Trigonal Pb2Si3Ge5 from first principles

Pb2Si3Ge5 was built from Sn2Si3Ge5 (R3m; itself made from SiGe by substitution) by replacing Sn by Pb.

The geometry is from PBE (VASP, 500 eV cutoff) under symmetry constraints. Values from the machine-learned potential PET-MAD-S 1.6 follow a separate relaxation.

Computing times, on virtual CPUs of a shared server
Method | k-points | One run
PBE (VASP) | 9×9×9 | 2.3 min on 8 CPUs
r2SCAN+rVV10 (VASP) | 9×9×9 | 6.5 min on 6 CPUs
PET-MAD-S 1.6 | n/a | under 1 s on 1 CPU
One run is the wall time to compute the 10-atom cell from scratch, at fixed geometry with those k-points, plus any analysis of its bands, orbitals and charges, which differs between methods.

The density of states is a broadened average over interpolated bands, and can be 20% or more from the value at the Fermi level itself.

The crystal is trigonal, R3m (No. 160, hexagonal axes), with a = 4.163 Å, c = 52.202 Å. Its sites are Si 3a (0, 0, 0.9942), 3a (0, 0, 0.2054), 3a (0, 0, 0.5998); Ge 3a (0, 0, 0.3415), 3a (0, 0, 0.7509), 3a (0, 0, 0.1592), 3a (0, 0, 0.5531), 3a (0, 0, 0.9475); Pb 3a (0, 0, 0.3949), 3a (0, 0, 0.8034).

Property | Method and value
Formation energy (eV/atom) | PBE gives 0.210, PET-MAD-S 1.6 gives 0.188
Volume per atom (Å³) | PBE gives 26.12, PET-MAD-S 1.6 gives 25.37
Bulk modulus (GPa) | PET-MAD-S 1.6 gives 59
Density of states at E_F (states/eV per atom) | PBE gives 0.14

It has no band gap in PBE.

At 0 K, PET-MAD-S 1.6 finds no imaginary vibration in a supercell of 40 atoms. In PBE it is unstable against its elements.